Relaxed structures: In3GaN4

In In3GaN4, a fraction x of the N atoms was replaced by As. Every composition used one cell of 16 atoms with 8 of these sites, and the atoms and the lattice relaxed.

In3GaAs4 (Pm), relaxed in PBEsol (VASP):
{"group": "Pm", "cell": {"a": 10.075, "b": 4.214, "c": 10.102, "beta": 93.03}, "sites": [["As", "1a", 0.1477, 0, 0.9768], ["As", "1a", 0.2214, 0, 0.4052], ["As", "1a", 0.6291, 0, 0.4835], ["As", "1a", 0.7319, 0, 0.8969], ["As", "1b", 0.3957, 0.5, 0.7097], ["As", "1b", 0.48, 0.5, 0.143], ["As", "1b", 0.906, 0.5, 0.2431], ["As", "1b", 0.9808, 0.5, 0.6331], ["Ga", "1a", 0.4083, 0, 0.5771], ["Ga", "1b", 0.0863, 0.5, 0.4201], ["In", "1a", 0.331, 0, 0.1724], ["In", "1a", 0.83, 0, 0.6616], ["In", "1a", 0.9194, 0, 0.0889], ["In", "1b", 0.1677, 0.5, 0.8255], ["In", "1b", 0.5788, 0.5, 0.9072], ["In", "1b", 0.6659, 0.5, 0.3359]]}
